Ti5Mo4Al (P4/mmm)

Ti5Mo4Al was built from Ti5Ru4Al (P4/mmm) by replacing Ru by Mo.

Structure relaxed by r2SCAN in our DFT code. Relaxed separately: PBEsol (our DFT code) and the machine-learned potential MACE-MPA-0.

Computing times, on virtual CPUs of a shared Intel Xeon server
Method | k-points | One run
r2SCAN (our DFT code) | 10×10×2 | 91 s on 1 CPU
PBEsol (our DFT code) | 10×10×2 | 64 s on 1 CPU
r2SCAN-L (VASP) | 10×10×2 | not given
r2SCAN+rVV10 (our DFT code) | 10×10×2 | 71 s on 2 CPUs
MACE-MPA-0 | n/a | under 1 s on 1 CPU
One run is the wall time to compute the 10-atom cell from scratch, at fixed geometry with those k-points, plus any analysis of its bands, orbitals and charges, which differs between methods.

The density of states is a broadened average over interpolated bands, and can be 20% or more from the value at the Fermi level itself.

The crystal is tetragonal (P4/mmm). Its primitive cell in extended XYZ format, in Å:
10
Lattice="3.1986 0 0 0 3.1986 0 0 0 15.501" pbc="T T T"
Al 1.599 1.599 7.75
Ti 0 0 0
Ti 0 0 3.125
Ti 0 0 12.376
Ti 0 0 6.097
Ti 0 0 9.404
Mo 1.599 1.599 1.531
Mo 1.599 1.599 13.97
Mo 1.599 1.599 4.697
Mo 1.599 1.599 10.804

At 0 K, r2SCAN finds a vibration that is very soft or unstable.

Formation energy (eV/atom): r2SCAN gives −0.147, PBEsol gives −0.158, MACE-MPA-0 gives −0.156
Volume per atom (Å³): r2SCAN gives 15.86, PBEsol gives 15.46, MACE-MPA-0 gives 16.04
Density of states at E_F (states/eV per atom): r2SCAN gives 1.28, PBEsol gives 1.29
Highest phonon at Γ (cm⁻¹): PBEsol gives 318, MACE-MPA-0 gives 279

It has no band gap in r2SCAN, and the states at the Fermi level are mainly Ti d and Mo d.